Computed properties of Ti3Ni3O8 (R-3m)

Ti3Ni3O8 was modelled from Fe3Ni3O8 (R-3m; itself made from Co3O4 by substitution) by replacing Fe by Ti.

We optimised the atoms and lattice with plane-wave PBEsol in VASP, keeping the symmetry. For comparison we relaxed it with the machine-learned potential CHGNet 0.3.0.

Computing times, on virtual CPUs of a shared server
Method | k-points | One run
PBEsol (VASP) | 7×7×7 | 1.8 min on 12 CPUs
CHGNet 0.3.0 | n/a | under 1 s on 1 CPU
One run is the wall time to compute the 14-atom cell from scratch, at fixed geometry with those k-points, plus any analysis of its bands, orbitals and charges, which differs between methods.

PBEsol often misses the gap of magnetic compounds like this one. The density of states is a broadened average over interpolated bands, and can be 20% or more from the value at the Fermi level itself. The spins were started parallel, and another order may lie lower.

The crystal is trigonal, R-3m (No. 166, hexagonal axes), with a = 5.997 Å, c = 13.854 Å. Its sites are O 18h (0.1792, 0.3584, 0.0754), 6c (0, 0, 0.2564); Ti 9e (0, 1/2, 0); Ni 3b (0, 0, 1/2), 6c (0, 0, 0.1089).

Property | PBEsol | CHGNet 0.3.0
Formation energy (eV/atom) | −2.097 | n/a
Spin moment per atom (μB) | 0.29 | n/a
Volume per atom (Å³) | 10.27 | 11.06
Bulk modulus (GPa) | n/a | 140
Density of states within 0.4 eV of E_F (states/eV per atom) | 0.46 | n/a

It has no band gap in PBEsol, and the states at the Fermi level are mainly Ni d. In Quantum ESPRESSO, PBEsol converged to another spin state.

At 0 K, CHGNet 0.3.0 finds it unstable, with imaginary vibration at the zone centre (down to 75i cm⁻¹).